Relaxed structures: Rh7In

One point defect at a time was put into Rh7In: Rh vacancy (next to 12 Rh); Rh vacancy (next to 2 In and 10 Rh); In vacancy. The perfect cell has 32 atoms. Its lattice was held, and the atoms relaxed.

Rh7In (Fm-3m), relaxed in r2SCAN+rVV10:
{"group": "Fm-3m", "cell": {"a": 7.687}, "sites": [["In", "4b", 0, 0, 0.5], ["Rh", "4a", 0, 0, 0], ["Rh", "24d", 0, 0.25, 0.25]]}

A neutral Rh vacancy (next to 12 Rh) in Rh7In (Fm-3m), 32-atom cell, relaxed in r2SCAN:
{"group": "Pm-3m", "cell": {"a": 7.713}, "sites": [["In", "1b", 0.5, 0.5, 0.5], ["In", "3d", 0, 0, 0.5], ["Rh", "3c", 0, 0.5, 0.5], ["Rh", "12i", 0, 0.2504, 0.2504], ["Rh", "12j", 0.2495, 0.2495, 0.5]]}

A neutral Rh vacancy (next to 12 Rh) in Rh7In (Fm-3m), 32-atom cell, relaxed in PBEsol:
{"group": "Pm-3m", "cell": {"a": 7.673}, "sites": [["In", "1b", 0.5, 0.5, 0.5], ["In", "3d", 0, 0, 0.5], ["Rh", "3c", 0, 0.5, 0.5], ["Rh", "12i", 0, 0.2503, 0.2503], ["Rh", "12j", 0.2496, 0.2496, 0.5]]}

A neutral Rh vacancy (next to 12 Rh) in Rh7In (Fm-3m), 32-atom cell, relaxed in r2SCAN+rVV10:
{"group": "Pm-3m", "cell": {"a": 7.687}, "sites": [["In", "1b", 0.5, 0.5, 0.5], ["In", "3d", 0, 0, 0.5], ["Rh", "3c", 0, 0.5, 0.5], ["Rh", "12i", 0, 0.2501, 0.2501], ["Rh", "12j", 0.2495, 0.2495, 0.5]]}

A neutral Rh vacancy (next to 2 In and 10 Rh) in Rh7In (Fm-3m), 32-atom cell, relaxed in r2SCAN:
{"group": "Cmmm", "cell": {"a": 10.908, "b": 10.908, "c": 7.713}, "sites": [["In", "4g", 0.2363, 0.5, 0], ["In", "4j", 0, 0.2467, 0.5], ["Rh", "2a", 0, 0, 0], ["Rh", "2c", 0, 0.5, 0.5], ["Rh", "2d", 0, 0, 0.5], ["Rh", "4e", 0.25, 0.25, 0], ["Rh", "4f", 0.25, 0.25, 0.5], ["Rh", "4h", 0.2496, 0.5, 0.5], ["Rh", "4i", 0, 0.2489, 0], ["Rh", "16r", 0.1234, 0.3737, 0.2529], ["Rh", "16r", 0.1255, 0.1236, 0.2474]]}

A neutral Rh vacancy (next to 2 In and 10 Rh) in Rh7In (Fm-3m), 32-atom cell, relaxed in PBEsol:
{"group": "Cmmm", "cell": {"a": 10.851, "b": 10.851, "c": 7.673}, "sites": [["In", "4g", 0.2362, 0.5, 0], ["In", "4j", 0, 0.2467, 0.5], ["Rh", "2a", 0, 0, 0], ["Rh", "2c", 0, 0.5, 0.5], ["Rh", "2d", 0, 0, 0.5], ["Rh", "4e", 0.25, 0.25, 0], ["Rh", "4f", 0.25, 0.25, 0.5], ["Rh", "4h", 0.2496, 0.5, 0.5], ["Rh", "4i", 0, 0.2492, 0], ["Rh", "16r", 0.1234, 0.3737, 0.2529], ["Rh", "16r", 0.1255, 0.1236, 0.2475]]}

A neutral Rh vacancy (next to 2 In and 10 Rh) in Rh7In (Fm-3m), 32-atom cell, relaxed in r2SCAN+rVV10:
{"group": "Cmmm", "cell": {"a": 10.871, "b": 10.871, "c": 7.687}, "sites": [["In", "4g", 0.2364, 0.5, 0], ["In", "4j", 0, 0.2468, 0.5], ["Rh", "2a", 0, 0, 0], ["Rh", "2c", 0, 0.5, 0.5], ["Rh", "2d", 0, 0, 0.5], ["Rh", "4e", 0.25, 0.25, 0], ["Rh", "4f", 0.25, 0.25, 0.5], ["Rh", "4h", 0.2496, 0.5, 0.5], ["Rh", "4i", 0, 0.2493, 0], ["Rh", "16r", 0.1234, 0.3738, 0.2527], ["Rh", "16r", 0.1255, 0.1236, 0.2475]]}

A neutral In vacancy in Rh7In (Fm-3m), 32-atom cell, relaxed in r2SCAN:
{"group": "Pm-3m", "cell": {"a": 7.713}, "sites": [["In", "3d", 0, 0, 0.5], ["Rh", "1a", 0, 0, 0], ["Rh", "3c", 0, 0.5, 0.5], ["Rh", "12i", 0, 0.2503, 0.2503], ["Rh", "12j", 0.2579, 0.2579, 0.5]]}

A neutral In vacancy in Rh7In (Fm-3m), 32-atom cell, relaxed in PBEsol:
{"group": "Pm-3m", "cell": {"a": 7.673}, "sites": [["In", "3d", 0, 0, 0.5], ["Rh", "1a", 0, 0, 0], ["Rh", "3c", 0, 0.5, 0.5], ["Rh", "12i", 0, 0.2504, 0.2504], ["Rh", "12j", 0.258, 0.258, 0.5]]}

A neutral In vacancy in Rh7In (Fm-3m), 32-atom cell, relaxed in r2SCAN+rVV10:
{"group": "Pm-3m", "cell": {"a": 7.687}, "sites": [["In", "3d", 0, 0, 0.5], ["Rh", "1a", 0, 0, 0], ["Rh", "3c", 0, 0.5, 0.5], ["Rh", "12i", 0, 0.2504, 0.2504], ["Rh", "12j", 0.2579, 0.2579, 0.5]]}
